Relaxed structures: AuCu

In AuCu, one Au atom in 16 was replaced by Co, Sn or Sb. All runs used one cell of 32 atoms, in which the atoms and the lattice relaxed.

Co substituting for Au in AuCu (P4/mmm), 1 in 16, spin-polarized, relaxed in r2SCAN (VASP) (doubtful: the k-mesh, or the interpolation on it, may be too coarse):
{"group": "I4/mmm", "cell": {"a": 8.044, "c": 14.223}, "sites": [["Au", "2a", 0, 0, 0], ["Au", "4c", 0, 0.5, 0], ["Au", "4d", 0, 0.5, 0.25], ["Au", "4e", 0, 0, 0.2475], ["Au", "8f", 0.25, 0.25, 0.25], ["Au", "8h", 0.2439, 0.2439, 0.5], ["Co", "2b", 0, 0, 0.5], ["Cu", "16n", 0, 0.242, 0.3761], ["Cu", "16n", 0, 0.2502, 0.1235]]}

Co substituting for Au in AuCu (P4/mmm), 1 in 16, spin-polarized, relaxed in PBEsol (VASP) (doubtful: the k-mesh, or the interpolation on it, may be too coarse):
{"group": "I4/mmm", "cell": {"a": 7.908, "c": 14.34}, "sites": [["Au", "2a", 0, 0, 0], ["Au", "4c", 0, 0.5, 0], ["Au", "4d", 0, 0.5, 0.25], ["Au", "4e", 0, 0, 0.2469], ["Au", "8f", 0.25, 0.25, 0.25], ["Au", "8h", 0.2437, 0.2437, 0.5], ["Co", "2b", 0, 0, 0.5], ["Cu", "16n", 0, 0.2409, 0.3764], ["Cu", "16n", 0, 0.2508, 0.1234]]}

Sn substituting for Au in AuCu (P4/mmm), 1 in 16, relaxed in r2SCAN (VASP) (doubtful: the k-mesh, or the interpolation on it, may be too coarse):
{"group": "I4/mmm", "cell": {"a": 8.317, "c": 13.577}, "sites": [["Au", "2a", 0, 0, 0], ["Au", "4c", 0, 0.5, 0], ["Au", "4d", 0, 0.5, 0.25], ["Au", "4e", 0, 0, 0.2495], ["Au", "8f", 0.25, 0.25, 0.25], ["Au", "8h", 0.2493, 0.2493, 0], ["Cu", "16n", 0, 0.2498, 0.1251], ["Cu", "16n", 0, 0.2528, 0.3733], ["Sn", "2b", 0, 0, 0.5]]}

Sn substituting for Au in AuCu (P4/mmm), 1 in 16, relaxed in PBEsol (VASP) (doubtful: the k-mesh, or the interpolation on it, may be too coarse):
{"group": "I4/mmm", "cell": {"a": 8.233, "c": 13.537}, "sites": [["Au", "2a", 0, 0, 0], ["Au", "4c", 0, 0.5, 0], ["Au", "4d", 0, 0.5, 0.25], ["Au", "4e", 0, 0, 0.2498], ["Au", "8f", 0.25, 0.25, 0.25], ["Au", "8h", 0.2489, 0.2489, 0], ["Cu", "16n", 0, 0.2497, 0.1252], ["Cu", "16n", 0, 0.253, 0.3735], ["Sn", "2b", 0, 0, 0.5]]}

Sb substituting for Au in AuCu (P4/mmm), 1 in 16, relaxed in r2SCAN (VASP) (doubtful: the k-mesh, or the interpolation on it, may be too coarse):
{"group": "I4/mmm", "cell": {"a": 8.281, "c": 13.742}, "sites": [["Au", "2a", 0, 0, 0], ["Au", "4c", 0, 0.5, 0], ["Au", "4d", 0, 0.5, 0.25], ["Au", "4e", 0, 0, 0.2479], ["Au", "8f", 0.25, 0.25, 0.25], ["Au", "8h", 0.247, 0.247, 0], ["Cu", "16n", 0, 0.2511, 0.1256], ["Cu", "16n", 0, 0.2523, 0.3732], ["Sb", "2b", 0, 0, 0.5]]}

Sb substituting for Au in AuCu (P4/mmm), 1 in 16, relaxed in PBEsol (VASP) (doubtful: the k-mesh, or the interpolation on it, may be too coarse):
{"group": "I4/mmm", "cell": {"a": 8.182, "c": 13.747}, "sites": [["Au", "2a", 0, 0, 0], ["Au", "4c", 0, 0.5, 0], ["Au", "4d", 0, 0.5, 0.25], ["Au", "4e", 0, 0, 0.249], ["Au", "8f", 0.25, 0.25, 0.25], ["Au", "8h", 0.247, 0.247, 0], ["Cu", "16n", 0, 0.2504, 0.1255], ["Cu", "16n", 0, 0.2528, 0.3734], ["Sb", "2b", 0, 0, 0.5]]}
